Trigonal CaLa2GeO6 from first principles

The starting structure is a calculated one from the Alexandria database (agm002174576).

Method
The geometry is from HSE06 (VASP, 520 eV cutoff) under symmetry constraints. Single-point runs followed with RPA@r2SCAN (VASP). Values from r2SCAN (VASP) follow a separate relaxation.

Computing times, on virtual CPUs of a shared Intel Xeon server
Method | k-points | One run
HSE06 (VASP) | 2×2×2 | 7 min on 2 CPUs
r2SCAN (VASP) | 6×6×6 | 2.5 min on 4 CPUs
rSCAN (VASP) | 6×6×6 | 6.5 min on 2 CPUs
DD-r2SCANH (VASP) | 3×3×3 | 4.3 min on 8 CPUs
RPA@r2SCAN (VASP) | n/a | 93 min on 16 CPUs
HSE06+BSE (VASP) | 5×5×5 | 14 min on 16 CPUs
One run is the wall time to compute the 10-atom cell from scratch, at fixed geometry with those k-points, plus any analysis of its bands, orbitals and charges, which differs between methods. One run of DD-r2SCANH (VASP) leaves out the run for its permittivity. Semilocal runs correct the energies, forces and stresses of HSE06 (VASP) for a coarse k-mesh, and a single run's time leaves them out. The time of a method with +BSE in its name includes its semilocal bands and screening, but not the run whose gap it borrows. The RPA's time for a cell covers about twenty starts of its program, on the primitive cell and several k-meshes, which count as one run.

The RPA's numerical error is about 5 meV per atom in a crystal with a clear gap and 15 in one without, or at times three times that, so it doesn't resolve smaller differences. The HSE06 k-mesh is coarse, which can put its gap about 0.1 eV off.

Structure
The crystal is trigonal (R-3). Its primitive cell in extended XYZ format, in Å:
10
Lattice="2.8939 1.6708 4.5184 -2.8939 1.6708 4.5184 0 -3.3416 4.5184" pbc="T T T"
O -1.002 -1.189 7.878
O 1.002 1.189 5.677
O 1.531 -0.273 7.878
O -1.531 0.273 5.677
O -0.529 1.462 7.878
O 0.529 -1.462 5.677
Ca 0 0 0
Ge 0 0 6.778
La 0 0 3.519
La 0 0 10.037

Properties
Property | Method and value
Band gap (eV) | HSE06 gives 6.31, r2SCAN gives 4.86
Formation energy (eV/atom) | HSE06 gives −2.994, r2SCAN gives −3.161, RPA@r2SCAN gives −3.090
Volume per atom (Å³) | HSE06 gives 13.11, r2SCAN gives 13.17
Bulk modulus (GPa) | HSE06 gives 127, r2SCAN gives 141

In HSE06 the gap is indirect; the valence edge is mainly O p. PBEsol in the program GPAW has no result, as it didn't converge within the allowed steps.

Stability
At 0 K, PBEsol in the program VASP finds no imaginary vibration at the zone centre.